Orthorhombic KAgBiF5 from first principles

This crystal was derived from K2AlF5 (P4/mmm) by replacing 50% of the K by Ag in an ordered pattern, then replacing Al by Bi.

Quantum ESPRESSO relaxed the cell in PBEsol, with PseudoDojo 0.4.1 norm-conserving PBEsol pseudopotentials, cutoffs of 80 Ry for the orbitals and 320 Ry for the density, and Gaussian smearing of 0.02 eV. That geometry also served for the hybrid HSE06 (VASP). A copy was also relaxed with the machine-learned potential PET-MAD-S 1.6.

Computing times, on virtual CPUs of a shared server
Method | k-points | One run
PBEsol (Quantum ESPRESSO) | 5×4×7 | 4 min on 4 CPUs
LAK (VASP) | 5×4×7 | not given
HSE06 (VASP) | 3×2×4 | not given
PET-MAD-S 1.6 | n/a | under 1 s on 1 CPU
One run is the wall time to compute the 8-atom cell from scratch, at fixed geometry with those k-points, plus any analysis of its bands, orbitals and charges, which differs between methods.

A machine-learned potential finds that this structure, once disturbed, distorts and gains at least 188 meV per atom. Spin-orbit coupling is left out of the properties listed below, though the crystal holds Bi.

Property | Method and value
Band gap (eV) | PBEsol gives 1.33, HSE06 gives 2.81
Formation energy (eV/atom) | PBEsol gives −1.886, PET-MAD-S 1.6 gives −2.060
Volume per atom (Å³) | PBEsol gives 21.10, PET-MAD-S 1.6 gives 20.86
Harmonic-mean electron mass (m_e) | PBEsol gives 1.642
Harmonic-mean hole mass (m_e) | PBEsol gives 0.98

In PBEsol the gap is indirect; the valence edge is mainly F p and Bi s; the conduction edge is mainly Ag s. RPBE in the program GPAW disagrees on the volume per atom, giving 24.74 Å³.

At 0 K, PET-MAD-S 1.6 finds it unstable, with imaginary vibration at the zone centre (down to 145i cm⁻¹).

The crystal is orthorhombic, Pmmm (No. 47), with a = 4.401 Å, b = 5.929 Å, c = 6.469 Å. Its sites are F 4u (0, 0.263, 0.242), 1b (1/2, 0, 0); Bi 1a (0, 0, 0); Ag 1f (1/2, 1/2, 0); K 1d (1/2, 0, 1/2).